Relaxed structures: GeSiO4

Films of GeSiO4 were cut with (010) or (100) faces. Each has the bulk's composition, and bare surfaces. Indices refer to the conventional cell of the ordered crystal (Pmn21). On the tetragonal axes of the simpler crystal in which Si and Ge aren't told apart, (010) is of the type {100} and (100) is of the type {001}. The in-plane lattice was held at the bulk's, and all atoms relaxed.

The (010) surface of GeSiO4 (Pmn21), 17.3 Å film, relaxed in PBEsol (Quantum ESPRESSO):
24
Lattice="4.3037 0 0 0 2.7823 0 0 0 29.7654" pbc="T T F"
O 3.697 1.391 6.361
Ge 4.204 0 7.374
O 0.964 1.391 8.185
O 2.955 0 8.746
Si 2.12 1.391 9.524
O 1.281 0 10.321
O 3.431 1.391 10.776
Si 4.276 0 11.572
O 0.769 1.391 12.37
O 3.02 0 12.872
Ge 2.127 1.391 13.733
O 1.282 0 14.604
O 3.434 1.391 15.161
Ge 4.279 0 16.032
O 0.869 1.391 16.894
O 2.921 0 17.395
Si 2.124 1.391 18.194
O 1.279 0 18.99
O 3.433 1.391 19.445
Si 4.271 0 20.242
O 0.803 1.391 21.019
O 3.116 0 21.58
Ge 2.053 1.391 22.391
O 1.545 0 23.405
